Relaxed structures: BaP3

In BaP3, one P atom in 24 (3-fold site) was replaced by As, Sn or Sb. All runs used one cell of 32 atoms, in which the atoms and the lattice relaxed.

BaP3 (C2/m), relaxed in r2SCAN:
{"group": "C2/m", "cell": {"a": 11.755, "b": 7.704, "c": 4.785, "beta": 112.4}, "sites": [["Ba", "4i", 0.1735, 0, 0.3138], ["P", "4i", 0.0911, 0.5, 0.9774], ["P", "8j", 0.0831, 0.2677, 0.7082]]}

BaP3 (C2/m), relaxed in r2SCAN+rVV10:
{"group": "C2/m", "cell": {"a": 11.672, "b": 7.665, "c": 4.763, "beta": 112.62}, "sites": [["Ba", "4i", 0.1729, 0, 0.3138], ["P", "4i", 0.0921, 0.5, 0.9807], ["P", "8j", 0.0839, 0.2669, 0.7094]]}

As substituting for P (3-fold site) in BaP3 (C2/m), 1 in 24, relaxed in r2SCAN:
32
Lattice="-1.8311 7.7143 4.4359 -1.8311 -7.7143 4.4359 11.7777 0 -0.0088" pbc="T T T"
As 4.74 0 0.014
P 10.265 -2.067 1.28
P 4.351 -1.855 1.342
P 4.351 1.855 1.342
P 10.265 2.067 1.28
Ba 1.464 0 1.413
Ba 8.474 0 3.027
Ba 2.571 -3.878 3.064
P -0.323 -2.075 3.133
P -0.323 2.075 3.133
Ba 2.571 3.878 3.064
P 5.571 -1.794 3.154
P 5.571 1.794 3.154
P -0.72 -3.862 4.33
P 5.17 0 4.338
P -0.72 3.862 4.33
P 8.834 -3.857 4.526
P 2.943 0 4.546
P 8.834 3.857 4.526
P 8.439 -2.065 5.716
P 2.551 -1.791 5.733
P 2.551 1.791 5.733
P 8.439 2.065 5.716
Ba 5.528 -3.866 5.824
Ba -0.384 0 5.775
Ba 5.528 3.866 5.824
Ba 6.666 0 7.46
P -2.156 -2.057 7.576
P 3.769 -1.798 7.562
P 3.769 1.798 7.562
P -2.156 2.057 7.576
P 3.417 0 8.753

As substituting for P (3-fold site) in BaP3 (C2/m), 1 in 24, relaxed in PBEsol:
32
Lattice="-1.811 7.622 4.3723 -1.811 -7.622 4.3723 11.5288 0 -0.0583" pbc="T T T"
P 10.019 -2.023 1.2
P 10.019 2.023 1.2
P 4.23 -1.851 1.288
P 4.23 1.851 1.288
Ba 1.408 0 1.384
Ba 8.302 0 2.943
Ba 2.523 -3.833 3.002
Ba 2.523 3.833 3.002
P -0.307 -2.033 3.096
P 5.46 -1.793 3.096
P 5.46 1.793 3.096
P -0.307 2.033 3.096
P -0.7 -3.818 4.304
P 5.064 0 4.285
P -0.7 3.818 4.304
P 8.606 -3.811 4.373
P 2.838 0 4.422
P 8.606 3.811 4.373
P 8.214 -2.023 5.573
P 2.449 -1.787 5.619
P 2.449 1.787 5.619
P 8.214 2.023 5.573
Ba 5.366 -3.822 5.711
Ba -0.424 0 5.681
Ba 5.366 3.822 5.711
Ba 6.513 0 7.309
P 3.682 -1.795 7.44
P 3.682 1.795 7.44
P -2.12 -2.012 7.477
P -2.12 2.012 7.477
P 3.337 0 8.642
As 1.001 0 8.696

As substituting for P (3-fold site) in BaP3 (C2/m), 1 in 24, relaxed in r2SCAN+rVV10:
32
Lattice="-1.8275 7.6748 4.4135 -1.8275 -7.6748 4.4135 11.6976 0 -0.0324" pbc="T T T"
As 4.701 0 -0.006
P 10.185 -2.05 1.247
P 10.185 2.05 1.247
P 4.311 -1.85 1.321
P 4.311 1.85 1.321
Ba 1.446 0 1.398
Ba 2.554 -3.86 3.042
Ba 8.416 0 2.995
Ba 2.554 3.86 3.042
P -0.319 -2.059 3.119
P 5.535 -1.792 3.129
P 5.535 1.792 3.129
P -0.319 2.059 3.119
P -0.717 -3.843 4.319
P 5.133 0 4.314
P -0.717 3.843 4.319
P 8.759 -3.837 4.468
P 2.908 0 4.501
P 8.759 3.837 4.468
P 8.362 -2.049 5.661
P 2.513 -1.788 5.69
Ba -0.401 0 5.74
P 2.513 1.788 5.69
P 8.362 2.049 5.661
Ba 5.473 -3.847 5.778
Ba 5.473 3.847 5.778
Ba 6.611 0 7.406
P -2.149 -2.04 7.541
P 3.735 -1.795 7.515
P 3.735 1.795 7.515
P -2.149 2.04 7.541
P 3.382 0 8.707

Sn substituting for P (3-fold site) in BaP3 (C2/m), 1 in 24, spin-polarized, relaxed in r2SCAN:
32
Lattice="-1.8266 7.7644 4.4296 -1.8266 -7.7644 4.4296 11.8609 0 0.0378" pbc="T T T"
P 10.339 -2.096 1.312
P 10.339 2.096 1.312
Ba 1.508 0 1.444
P 4.302 -1.987 1.457
P 4.302 1.987 1.457
Ba 8.513 0 3.033
Ba 2.548 -3.964 3.135
P -0.321 -2.113 3.103
P -0.321 2.113 3.103
Ba 2.548 3.964 3.135
P 5.607 -1.82 3.194
P 5.607 1.82 3.194
P -0.724 -3.891 4.316
P -0.724 3.891 4.316
P 5.219 0 4.353
P 8.913 -3.871 4.558
P 2.975 0 4.598
P 8.913 3.871 4.558
Ba -0.437 0 5.647
P 8.531 -2.074 5.741
P 8.531 2.074 5.741
Ba 5.606 -3.915 5.84
P 2.62 -1.801 5.782
P 2.62 1.801 5.782
Ba 5.606 3.915 5.84
P 3.91 -1.827 7.548
Ba 6.757 0 7.49
P 3.91 1.827 7.548
P -2.17 -2.059 7.574
P -2.17 2.059 7.574
P 3.675 0 8.744
Sn 1.139 0 8.786

Sn substituting for P (3-fold site) in BaP3 (C2/m), 1 in 24, spin-polarized, relaxed in PBEsol:
32
Lattice="-1.8009 7.6594 4.3679 -1.8009 -7.6594 4.3679 11.5927 0 -0.0044" pbc="T T T"
P 10.078 -2.046 1.241
P 10.078 2.046 1.241
P 4.188 -1.968 1.418
Ba 1.464 0 1.412
P 4.188 1.968 1.418
Ba 8.328 0 2.963
Ba 2.498 -3.923 3.077
P -0.297 -2.071 3.063
P -0.297 2.071 3.063
Ba 2.498 3.923 3.077
P 5.493 -1.818 3.156
P 5.493 1.818 3.156
P -0.699 -3.844 4.292
P 5.116 0 4.327
P -0.699 3.844 4.292
P 8.671 -3.82 4.413
P 8.671 3.82 4.413
P 2.875 0 4.475
P 8.291 -2.027 5.607
Ba -0.473 0 5.551
P 8.291 2.027 5.607
Ba 5.433 -3.877 5.736
P 2.513 -1.799 5.665
P 2.513 1.799 5.665
Ba 5.433 3.877 5.736
P 3.815 -1.823 7.425
Ba 6.588 0 7.354
P 3.815 1.823 7.425
P -2.131 -2.001 7.476
P -2.131 2.001 7.476
Sn 1.063 0 8.582
P 3.59 0 8.637

Sn substituting for P (3-fold site) in BaP3 (C2/m), 1 in 24, spin-polarized, relaxed in r2SCAN+rVV10:
32
Lattice="-1.8224 7.7236 4.4073 -1.8224 -7.7236 4.4073 11.7742 0 0.0132" pbc="T T T"
P 10.254 -2.079 1.28
P 10.254 2.079 1.28
P 4.261 -1.978 1.439
Ba 1.491 0 1.43
P 4.261 1.978 1.439
Ba 8.453 0 3.002
Ba 2.529 -3.95 3.11
P -0.312 -2.099 3.09
P -0.312 2.099 3.09
Ba 2.529 3.95 3.11
P 5.57 -1.816 3.172
P 5.57 1.816 3.172
P -0.72 -3.872 4.307
P 5.179 0 4.336
P -0.72 3.872 4.307
P 8.833 -3.852 4.499
P 2.94 0 4.547
P 8.833 3.852 4.499
Ba -0.452 0 5.612
P 8.447 -2.058 5.684
P 2.577 -1.798 5.733
P 2.577 1.798 5.733
P 8.447 2.058 5.684
Ba 5.544 -3.9 5.793
Ba 5.544 3.9 5.793
Ba 6.696 0 7.435
P -2.164 -2.039 7.538
P 3.87 -1.824 7.496
P 3.87 1.824 7.496
P -2.164 2.039 7.538
Sn 1.108 0 8.72
P 3.635 0 8.697

Sb substituting for P (3-fold site) in BaP3 (C2/m), 1 in 24, relaxed in r2SCAN:
32
Lattice="-1.8401 7.739 4.4554 -1.8401 -7.739 4.4554 11.8435 0 -0.0057" pbc="T T T"
P 10.325 -2.078 1.28
P 10.325 2.078 1.28
P 4.353 -1.958 1.428
Ba 1.442 0 1.449
P 4.353 1.958 1.428
Ba 8.504 0 3.028
Ba 2.552 -3.922 3.118
P -0.334 -2.1 3.131
P -0.334 2.1 3.131
Ba 2.552 3.922 3.118
P 5.602 -1.809 3.216
P 5.602 1.809 3.216
P -0.733 -3.884 4.337
P -0.733 3.884 4.337
P 5.195 0 4.37
P 8.886 -3.868 4.544
P 8.886 3.868 4.544
P 2.957 0 4.591
P 8.491 -2.075 5.732
Ba -0.439 0 5.714
P 8.491 2.075 5.732
P 2.572 -1.792 5.777
P 2.572 1.792 5.777
Ba 5.571 -3.901 5.851
Ba 5.571 3.901 5.851
Ba 6.727 0 7.473
P -2.183 -2.056 7.602
P 3.854 -1.815 7.565
P 3.854 1.815 7.565
P -2.183 2.056 7.602
Sb 1.062 0 8.842
P 3.573 0 8.761

Sb substituting for P (3-fold site) in BaP3 (C2/m), 1 in 24, relaxed in PBEsol:
32
Lattice="-1.8184 7.6376 4.3922 -1.8184 -7.6376 4.3922 11.5849 0 -0.0546" pbc="T T T"
P 10.069 -2.029 1.199
P 10.069 2.029 1.199
P 4.233 -1.945 1.374
Ba 1.4 0 1.417
P 4.233 1.945 1.374
Ba 8.324 0 2.947
Ba 2.502 -3.872 3.056
P -0.316 -2.057 3.09
P -0.316 2.057 3.09
Ba 2.502 3.872 3.056
P 5.481 -1.807 3.165
P 5.481 1.807 3.165
P -0.71 -3.837 4.311
P 5.081 0 4.33
P -0.71 3.837 4.311
P 8.651 -3.819 4.392
P 8.651 3.819 4.392
P 2.845 0 4.471
P 8.257 -2.029 5.59
Ba -0.484 0 5.614
P 8.257 2.029 5.59
Ba 5.402 -3.862 5.74
P 2.461 -1.786 5.67
P 2.461 1.786 5.67
Ba 5.402 3.862 5.74
Ba 6.568 0 7.328
P 3.767 -1.811 7.442
P 3.767 1.811 7.442
P -2.145 -2.002 7.503
P -2.145 2.002 7.503
Sb 0.995 0 8.638
P 3.5 0 8.654

Sb substituting for P (3-fold site) in BaP3 (C2/m), 1 in 24, relaxed in r2SCAN+rVV10:
32
Lattice="-1.8369 7.6976 4.4332 -1.8369 -7.6976 4.4332 11.759 0 -0.032" pbc="T T T"
P 10.241 -2.06 1.244
P 10.241 2.06 1.244
P 4.311 -1.949 1.406
Ba 1.428 0 1.434
P 4.311 1.949 1.406
Ba 8.445 0 2.995
Ba 2.533 -3.902 3.093
P -0.328 -2.085 3.116
P -0.328 2.085 3.116
Ba 2.533 3.902 3.093
P 5.563 -1.805 3.192
P 5.563 1.805 3.192
P -0.73 -3.864 4.327
P 5.154 0 4.349
P -0.73 3.864 4.327
P 8.806 -3.848 4.484
P 2.918 0 4.543
P 8.806 3.848 4.484
P 8.408 -2.059 5.675
P 2.529 -1.788 5.731
Ba -0.457 0 5.676
P 2.529 1.788 5.731
P 8.408 2.059 5.675
Ba 5.511 -3.885 5.803
Ba 5.511 3.885 5.803
Ba 6.666 0 7.418
P 3.816 -1.811 7.516
P 3.816 1.811 7.516
P -2.177 -2.036 7.568
P -2.177 2.036 7.568
P 3.536 0 8.717
Sb 1.032 0 8.771
